Relaxed structures: AlInGa2N2As2

Biaxial strain was applied to AlInGa2N2As2 in the (001) plane. Positive strain is tensile. Indices refer to the conventional cell of the ordered crystal (Pm). The atoms and the rest of the lattice relaxed, so that the only stress is the imposed one.

AlInGa2N2As2 (Pm), relaxed in r2SCAN+SOC:
{"group": "Pm", "cell": {"a": 5.912, "b": 3.665, "c": 6.381, "beta": 91.21}, "sites": [["Al", "1b", 0.5425, 0.5, 0.2234], ["As", "1b", 0.1282, 0.5, 0.1891], ["As", "1b", 0.6009, 0.5, 0.8327], ["Ga", "1a", 0.4623, 0, 0.6219], ["Ga", "1a", 0.9604, 0, 0.3663], ["In", "1b", 0.0356, 0.5, 0.7922], ["N", "1a", 0.1296, 0, 0.6311], ["N", "1a", 0.6205, 0, 0.3432]]}

AlInGa2N2As2 (Pm), +1.5% biaxial strain in the (001) plane, relaxed in r2SCAN:
{"group": "Pm", "cell": {"a": 6.001, "b": 3.721, "c": 6.313, "beta": 91.23}, "sites": [["Al", "1b", 0.5419, 0.5, 0.2226], ["As", "1b", 0.1292, 0.5, 0.1931], ["As", "1b", 0.6026, 0.5, 0.8292], ["Ga", "1a", 0.4602, 0, 0.6221], ["Ga", "1a", 0.959, 0, 0.3661], ["In", "1b", 0.0356, 0.5, 0.7918], ["N", "1a", 0.1302, 0, 0.6337], ["N", "1a", 0.6212, 0, 0.3414]]}

AlInGa2N2As2 (Pm), +1.5% biaxial strain in the (001) plane, relaxed in PBEsol:
{"group": "Pm", "cell": {"a": 5.985, "b": 3.718, "c": 6.295, "beta": 91.26}, "sites": [["Al", "1b", 0.5447, 0.5, 0.2248], ["As", "1b", 0.1296, 0.5, 0.1926], ["As", "1b", 0.6022, 0.5, 0.8297], ["Ga", "1a", 0.4595, 0, 0.6213], ["Ga", "1a", 0.9579, 0, 0.3658], ["In", "1b", 0.0355, 0.5, 0.7909], ["N", "1a", 0.1297, 0, 0.6336], ["N", "1a", 0.6211, 0, 0.3413]]}

AlInGa2N2As2 (Pm), +1.5% biaxial strain in the (001) plane, relaxed in r2SCAN+SOC:
{"group": "Pm", "cell": {"a": 6.001, "b": 3.72, "c": 6.312, "beta": 91.22}, "sites": [["Al", "1b", 0.5419, 0.5, 0.2226], ["As", "1b", 0.1292, 0.5, 0.193], ["As", "1b", 0.6027, 0.5, 0.8292], ["Ga", "1a", 0.4602, 0, 0.6221], ["Ga", "1a", 0.959, 0, 0.3661], ["In", "1b", 0.0355, 0.5, 0.7918], ["N", "1a", 0.1302, 0, 0.6338], ["N", "1a", 0.6213, 0, 0.3414]]}

AlInGa2N2As2 (Pm), +1.5% biaxial strain in the (001) plane, relaxed in HSE06:
{"group": "Pm", "cell": {"a": 5.997, "b": 3.721, "c": 6.309, "beta": 91.25}, "sites": [["Al", "1b", 0.5429, 0.5, 0.2228], ["As", "1b", 0.1293, 0.5, 0.1926], ["As", "1b", 0.6033, 0.5, 0.8292], ["Ga", "1a", 0.4592, 0, 0.6212], ["Ga", "1a", 0.9583, 0, 0.3668], ["In", "1b", 0.0362, 0.5, 0.7914], ["N", "1a", 0.1295, 0, 0.6343], ["N", "1a", 0.6213, 0, 0.3418]]}

AlInGa2N2As2 (Pm), +3% biaxial strain in the (001) plane, relaxed in r2SCAN:
{"group": "Pm", "cell": {"a": 6.09, "b": 3.776, "c": 6.25, "beta": 91.22}, "sites": [["Al", "1b", 0.5415, 0.5, 0.222], ["As", "1b", 0.1299, 0.5, 0.1966], ["As", "1b", 0.6041, 0.5, 0.826], ["Ga", "1a", 0.4584, 0, 0.6223], ["Ga", "1a", 0.9579, 0, 0.366], ["In", "1b", 0.0356, 0.5, 0.7912], ["N", "1a", 0.1308, 0, 0.636], ["N", "1a", 0.6219, 0, 0.3399]]}

AlInGa2N2As2 (Pm), +3% biaxial strain in the (001) plane, relaxed in PBEsol:
{"group": "Pm", "cell": {"a": 6.073, "b": 3.773, "c": 6.226, "beta": 91.29}, "sites": [["Al", "1b", 0.5442, 0.5, 0.2242], ["As", "1b", 0.1303, 0.5, 0.197], ["As", "1b", 0.6039, 0.5, 0.8259], ["Ga", "1a", 0.4575, 0, 0.6213], ["Ga", "1a", 0.9563, 0, 0.3657], ["In", "1b", 0.0358, 0.5, 0.7906], ["N", "1a", 0.1303, 0, 0.636], ["N", "1a", 0.6217, 0, 0.3394]]}

AlInGa2N2As2 (Pm), +3% biaxial strain in the (001) plane, relaxed in r2SCAN+SOC:
{"group": "Pm", "cell": {"a": 6.089, "b": 3.775, "c": 6.249, "beta": 91.22}, "sites": [["Al", "1b", 0.5415, 0.5, 0.2219], ["As", "1b", 0.1299, 0.5, 0.1966], ["As", "1b", 0.6041, 0.5, 0.8259], ["Ga", "1a", 0.4584, 0, 0.6223], ["Ga", "1a", 0.9579, 0, 0.366], ["In", "1b", 0.0355, 0.5, 0.7913], ["N", "1a", 0.1308, 0, 0.6361], ["N", "1a", 0.6219, 0, 0.3398]]}

AlInGa2N2As2 (Pm), +3% biaxial strain in the (001) plane, relaxed in HSE06:
{"group": "Pm", "cell": {"a": 6.085, "b": 3.776, "c": 6.244, "beta": 91.24}, "sites": [["Al", "1b", 0.5425, 0.5, 0.2221], ["As", "1b", 0.13, 0.5, 0.1964], ["As", "1b", 0.6048, 0.5, 0.8257], ["Ga", "1a", 0.4573, 0, 0.6213], ["Ga", "1a", 0.957, 0, 0.3667], ["In", "1b", 0.0363, 0.5, 0.791], ["N", "1a", 0.1301, 0, 0.6366], ["N", "1a", 0.622, 0, 0.3402]]}

AlInGa2N2As2 (Pm), +4.5% biaxial strain in the (001) plane, relaxed in r2SCAN:
{"group": "Pm", "cell": {"a": 6.178, "b": 3.831, "c": 6.192, "beta": 91.2}, "sites": [["Al", "1b", 0.5411, 0.5, 0.2215], ["As", "1b", 0.1302, 0.5, 0.1999], ["As", "1b", 0.6052, 0.5, 0.8228], ["Ga", "1a", 0.4569, 0, 0.6227], ["Ga", "1a", 0.9571, 0, 0.3659], ["In", "1b", 0.0357, 0.5, 0.7905], ["N", "1a", 0.1314, 0, 0.6381], ["N", "1a", 0.6224, 0, 0.3387]]}

AlInGa2N2As2 (Pm), +4.5% biaxial strain in the (001) plane, relaxed in PBEsol:
{"group": "Pm", "cell": {"a": 6.162, "b": 3.828, "c": 6.162, "beta": 91.29}, "sites": [["Al", "1b", 0.776, 0.5, 0.4561], ["As", "1b", 0.1777, 0.5, 0.3947], ["As", "1b", 0.7992, 0.5, 0.8693], ["Ga", "1a", 0.3785, 0, 0.5443], ["Ga", "1a", 0.6345, 0, 0.045], ["In", "1b", 0.2101, 0.5, 0.9639], ["N", "1a", 0.3619, 0, 0.8691], ["N", "1a", 0.6621, 0, 0.3777]]}

AlInGa2N2As2 (Pm), +4.5% biaxial strain in the (001) plane, relaxed in r2SCAN+SOC:
{"group": "Pm", "cell": {"a": 6.178, "b": 3.83, "c": 6.191, "beta": 91.2}, "sites": [["Al", "1b", 0.5411, 0.5, 0.2215], ["As", "1b", 0.1302, 0.5, 0.1998], ["As", "1b", 0.6052, 0.5, 0.8228], ["Ga", "1a", 0.4569, 0, 0.6227], ["Ga", "1a", 0.9571, 0, 0.3659], ["In", "1b", 0.0356, 0.5, 0.7905], ["N", "1a", 0.1314, 0, 0.6381], ["N", "1a", 0.6224, 0, 0.3387]]}

AlInGa2N2As2 (Pm), +4.5% biaxial strain in the (001) plane, relaxed in HSE06:
{"group": "Pm", "cell": {"a": 6.174, "b": 3.831, "c": 6.185, "beta": 91.23}, "sites": [["Al", "1b", 0.5421, 0.5, 0.2217], ["As", "1b", 0.1304, 0.5, 0.1999], ["As", "1b", 0.6059, 0.5, 0.8224], ["Ga", "1a", 0.4558, 0, 0.6215], ["Ga", "1a", 0.956, 0, 0.3666], ["In", "1b", 0.0365, 0.5, 0.7904], ["N", "1a", 0.1307, 0, 0.6386], ["N", "1a", 0.6226, 0, 0.3389]]}

AlInGa2N2As2 (Pm), +4.5% biaxial strain in the (001) plane, other dimensions held, relaxed in r2SCAN:
{"group": "Pm", "cell": {"a": 6.178, "b": 3.831, "c": 6.382, "beta": 91.27}, "sites": [["Al", "1b", 0.5397, 0.5, 0.2216], ["As", "1b", 0.1278, 0.5, 0.1956], ["As", "1b", 0.6036, 0.5, 0.8254], ["Ga", "1a", 0.4593, 0, 0.6221], ["Ga", "1a", 0.9598, 0, 0.3676], ["In", "1b", 0.0359, 0.5, 0.7905], ["N", "1a", 0.1314, 0, 0.6349], ["N", "1a", 0.6224, 0, 0.3423]]}

AlInGa2N2As2 (Pm), +4.5% biaxial strain in the (001) plane, other dimensions held, relaxed in PBEsol:
{"group": "Pm", "cell": {"a": 6.162, "b": 3.828, "c": 6.37, "beta": 91.29}, "sites": [["Al", "1b", 0.5423, 0.5, 0.2237], ["As", "1b", 0.1278, 0.5, 0.1955], ["As", "1b", 0.6034, 0.5, 0.8254], ["Ga", "1a", 0.4586, 0, 0.6211], ["Ga", "1a", 0.9583, 0, 0.3676], ["In", "1b", 0.0362, 0.5, 0.7899], ["N", "1a", 0.131, 0, 0.6347], ["N", "1a", 0.6224, 0, 0.3421]]}

AlInGa2N2As2 (Pm), +4.5% biaxial strain in the (001) plane, other dimensions held, relaxed in r2SCAN+SOC:
{"group": "Pm", "cell": {"a": 6.178, "b": 3.83, "c": 6.381, "beta": 91.27}, "sites": [["Al", "1b", 0.5397, 0.5, 0.2216], ["As", "1b", 0.1278, 0.5, 0.1955], ["As", "1b", 0.6037, 0.5, 0.8254], ["Ga", "1a", 0.4593, 0, 0.6221], ["Ga", "1a", 0.9598, 0, 0.3676], ["In", "1b", 0.0358, 0.5, 0.7906], ["N", "1a", 0.1314, 0, 0.635], ["N", "1a", 0.6224, 0, 0.3422]]}

AlInGa2N2As2 (Pm), +4.5% biaxial strain in the (001) plane, other dimensions held, relaxed in HSE06:
{"group": "Pm", "cell": {"a": 6.174, "b": 3.831, "c": 6.379, "beta": 91.28}, "sites": [["Al", "1b", 0.5406, 0.5, 0.2217], ["As", "1b", 0.1278, 0.5, 0.1952], ["As", "1b", 0.6044, 0.5, 0.8252], ["Ga", "1a", 0.4584, 0, 0.6212], ["Ga", "1a", 0.959, 0, 0.3682], ["In", "1b", 0.0365, 0.5, 0.7904], ["N", "1a", 0.1308, 0, 0.6355], ["N", "1a", 0.6226, 0, 0.3427]]}
